Relaxed structures: Y6In2GaP3

Biaxial strain was applied to Y6In2GaP3 in the (010) plane. Positive strain is tensile. Indices refer to the conventional cell of the ordered crystal (C2/m). On the hexagonal axes of the simpler crystal in which Ga and In aren't told apart, (010) is of the type {11-20}. The atoms and the rest of the lattice relaxed, so that the only stress is the imposed one.

Y6In2GaP3 (C2/m), relaxed in r2SCAN (our DFT code):
{"group": "C2/m", "cell": {"a": 6.793, "b": 11.761, "c": 8.041, "beta": 106.33}, "sites": [["Ga", "2a", 0, 0, 0], ["In", "4g", 0, 0.3337, 0], ["P", "2d", 0, 0.5, 0.5], ["P", "4h", 0, 0.168, 0.5], ["Y", "4i", 0.2308, 0, 0.7089], ["Y", "8j", 0.2391, 0.3359, 0.7094]]}

Y6In2GaP3 (C2/m), relaxed in r2SCAN+SOC (our DFT code):
{"group": "C2/m", "cell": {"a": 6.794, "b": 11.762, "c": 8.037, "beta": 106.34}, "sites": [["Ga", "2a", 0, 0, 0], ["In", "4g", 0, 0.3337, 0], ["P", "2d", 0, 0.5, 0.5], ["P", "4h", 0, 0.168, 0.5], ["Y", "4i", 0.2309, 0, 0.709], ["Y", "8j", 0.2391, 0.3359, 0.7095]]}

Y6In2GaP3 (C2/m), relaxed in r2SCAN-L (VASP):
{"group": "C2/m", "cell": {"a": 6.767, "b": 11.724, "c": 8.045, "beta": 106.32}, "sites": [["Ga", "2a", 0, 0, 0], ["In", "4g", 0, 0.3338, 0], ["P", "2d", 0, 0.5, 0.5], ["P", "4h", 0, 0.1681, 0.5], ["Y", "4i", 0.2307, 0, 0.7079], ["Y", "8j", 0.239, 0.336, 0.7086]]}

Y6In2GaP3 (C2/m), relaxed in BLYP (SIESTA):
{"group": "C2/m", "cell": {"a": 6.914, "b": 11.972, "c": 8.128, "beta": 106.46}, "sites": [["Ga", "2a", 0, 0, 0], ["In", "4g", 0, 0.3336, 0], ["P", "2d", 0, 0.5, 0.5], ["P", "4h", 0, 0.1679, 0.5], ["Y", "4i", 0.2306, 0, 0.708], ["Y", "8j", 0.2387, 0.3359, 0.7082]]}

Y6In2GaP3 (C2/m), -0.5% biaxial strain in the (010) plane, relaxed in r2SCAN (our DFT code):
{"group": "C2/m", "cell": {"a": 6.759, "b": 11.801, "c": 8.001, "beta": 106.33}, "sites": [["Ga", "2a", 0, 0, 0], ["In", "4g", 0, 0.3337, 0], ["P", "2d", 0, 0.5, 0.5], ["P", "4h", 0, 0.1681, 0.5], ["Y", "4i", 0.2308, 0, 0.7095], ["Y", "8j", 0.2392, 0.336, 0.7098]]}

Y6In2GaP3 (C2/m), -0.5% biaxial strain in the (010) plane, relaxed in PBEsol (our DFT code):
{"group": "C2/m", "cell": {"a": 6.659, "b": 11.627, "c": 7.904, "beta": 106.27}, "sites": [["Ga", "2a", 0, 0, 0], ["In", "4g", 0, 0.334, 0], ["P", "2d", 0, 0.5, 0.5], ["P", "4h", 0, 0.1684, 0.5], ["Y", "4i", 0.2303, 0, 0.7087], ["Y", "8j", 0.239, 0.336, 0.7096]]}

Y6In2GaP3 (C2/m), -0.5% biaxial strain in the (010) plane, relaxed in HSE06 (our DFT code):
{"group": "C2/m", "cell": {"a": 6.716, "b": 11.727, "c": 8.092, "beta": 106.08}, "sites": [["Ga", "2a", 0, 0, 0], ["In", "4g", 0, 0.3338, 0], ["P", "2d", 0, 0.5, 0.5], ["P", "4h", 0, 0.1679, 0.5], ["Y", "4i", 0.2308, 0, 0.7067], ["Y", "8j", 0.238, 0.3356, 0.7073]]}

Y6In2GaP3 (C2/m), +0.5% biaxial strain in the (010) plane, relaxed in r2SCAN (our DFT code):
{"group": "C2/m", "cell": {"a": 6.827, "b": 11.721, "c": 8.081, "beta": 106.33}, "sites": [["Ga", "2a", 0, 0, 0], ["In", "4g", 0, 0.3338, 0], ["P", "2d", 0, 0.5, 0.5], ["P", "4h", 0, 0.168, 0.5], ["Y", "4i", 0.2308, 0, 0.7083], ["Y", "8j", 0.239, 0.3359, 0.7089]]}

Y6In2GaP3 (C2/m), +0.5% biaxial strain in the (010) plane, relaxed in PBEsol (our DFT code):
{"group": "C2/m", "cell": {"a": 6.726, "b": 11.547, "c": 7.984, "beta": 106.27}, "sites": [["Ga", "2a", 0, 0, 0], ["In", "4g", 0, 0.3342, 0], ["P", "2d", 0, 0.5, 0.5], ["P", "4h", 0, 0.1684, 0.5], ["Y", "4i", 0.2304, 0, 0.7076], ["Y", "8j", 0.239, 0.3359, 0.7087]]}

Y6In2GaP3 (C2/m), +0.5% biaxial strain in the (010) plane, relaxed in HSE06 (our DFT code):
{"group": "C2/m", "cell": {"a": 6.783, "b": 11.652, "c": 8.173, "beta": 106.08}, "sites": [["Ga", "2a", 0, 0, 0], ["In", "4g", 0, 0.334, 0], ["P", "2d", 0, 0.5, 0.5], ["P", "4h", 0, 0.1679, 0.5], ["Y", "4i", 0.2309, 0, 0.7054], ["Y", "8j", 0.2379, 0.3355, 0.7063]]}

Y6In2GaP3 (C2/m), +1% biaxial strain in the (010) plane, relaxed in r2SCAN (our DFT code):
{"group": "C2/m", "cell": {"a": 6.861, "b": 11.683, "c": 8.121, "beta": 106.33}, "sites": [["Ga", "2a", 0, 0, 0], ["In", "4g", 0, 0.3339, 0], ["P", "2d", 0, 0.5, 0.5], ["P", "4h", 0, 0.168, 0.5], ["Y", "4i", 0.2309, 0, 0.7077], ["Y", "8j", 0.2389, 0.3358, 0.7085]]}

Y6In2GaP3 (C2/m), +1% biaxial strain in the (010) plane, relaxed in PBEsol (our DFT code):
{"group": "C2/m", "cell": {"a": 6.759, "b": 11.508, "c": 8.024, "beta": 106.27}, "sites": [["Ga", "2a", 0, 0, 0], ["In", "4g", 0, 0.3342, 0], ["P", "2d", 0, 0.5, 0.5], ["P", "4h", 0, 0.1684, 0.5], ["Y", "4i", 0.2305, 0, 0.707], ["Y", "8j", 0.2389, 0.3358, 0.7082]]}

Y6In2GaP3 (C2/m), +1% biaxial strain in the (010) plane, relaxed in r2SCAN+SOC (our DFT code):
{"group": "C2/m", "cell": {"a": 6.862, "b": 11.684, "c": 8.117, "beta": 106.34}, "sites": [["Ga", "2a", 0, 0, 0], ["In", "4g", 0, 0.3339, 0], ["P", "2d", 0, 0.5, 0.5], ["P", "4h", 0, 0.168, 0.5], ["Y", "4i", 0.231, 0, 0.7079], ["Y", "8j", 0.2389, 0.3358, 0.7086]]}

Y6In2GaP3 (C2/m), +1% biaxial strain in the (010) plane, relaxed in r2SCAN-L (VASP):
{"group": "C2/m", "cell": {"a": 6.834, "b": 11.646, "c": 8.126, "beta": 106.31}, "sites": [["Ga", "2a", 0, 0, 0], ["In", "4g", 0, 0.3343, 0], ["P", "2d", 0, 0.5, 0.5], ["P", "4h", 0, 0.1682, 0.5], ["Y", "4i", 0.2306, 0, 0.7065], ["Y", "8j", 0.2389, 0.3358, 0.7076]]}

Y6In2GaP3 (C2/m), +1% biaxial strain in the (010) plane, relaxed in HSE06 (our DFT code):
{"group": "C2/m", "cell": {"a": 6.817, "b": 11.617, "c": 8.214, "beta": 106.08}, "sites": [["Ga", "2a", 0, 0, 0], ["In", "4g", 0, 0.3341, 0], ["P", "2d", 0, 0.5, 0.5], ["P", "4h", 0, 0.1679, 0.5], ["Y", "4i", 0.231, 0, 0.7048], ["Y", "8j", 0.2379, 0.3354, 0.7058]]}

Y6In2GaP3 (C2/m), +1% biaxial strain in the (010) plane, relaxed in BLYP (SIESTA):
{"group": "C2/m", "cell": {"a": 6.983, "b": 11.892, "c": 8.21, "beta": 106.46}, "sites": [["Ga", "2a", 0, 0, 0], ["In", "4g", 0, 0.3338, 0], ["P", "2d", 0, 0.5, 0.5], ["P", "4h", 0, 0.1679, 0.5], ["Y", "4i", 0.2306, 0, 0.7067], ["Y", "8j", 0.2384, 0.3358, 0.7071]]}

Y6In2GaP3 (C2/m), +1% biaxial strain in the (010) plane, other dimensions held, relaxed in r2SCAN (our DFT code):
{"group": "C2/m", "cell": {"a": 6.861, "b": 11.761, "c": 8.121, "beta": 106.33}, "sites": [["Ga", "2a", 0, 0, 0], ["In", "4g", 0, 0.3338, 0], ["P", "2d", 0, 0.5, 0.5], ["P", "4h", 0, 0.1679, 0.5], ["Y", "4i", 0.2308, 0, 0.7077], ["Y", "8j", 0.2387, 0.3358, 0.7082]]}

Y6In2GaP3 (C2/m), +1% biaxial strain in the (010) plane, other dimensions held, relaxed in PBEsol (our DFT code):
{"group": "C2/m", "cell": {"a": 6.759, "b": 11.586, "c": 8.024, "beta": 106.27}, "sites": [["Ga", "2a", 0, 0, 0], ["In", "4g", 0, 0.3341, 0], ["P", "2d", 0, 0.5, 0.5], ["P", "4h", 0, 0.1683, 0.5], ["Y", "4i", 0.2303, 0, 0.7069], ["Y", "8j", 0.2386, 0.3358, 0.7079]]}

Y6In2GaP3 (C2/m), +1% biaxial strain in the (010) plane, other dimensions held, relaxed in HSE06 (our DFT code):
{"group": "C2/m", "cell": {"a": 6.817, "b": 11.689, "c": 8.214, "beta": 106.08}, "sites": [["Ga", "2a", 0, 0, 0], ["In", "4g", 0, 0.334, 0], ["P", "2d", 0, 0.5, 0.5], ["P", "4h", 0, 0.1678, 0.5], ["Y", "4i", 0.2308, 0, 0.7047], ["Y", "8j", 0.2376, 0.3354, 0.7056]]}
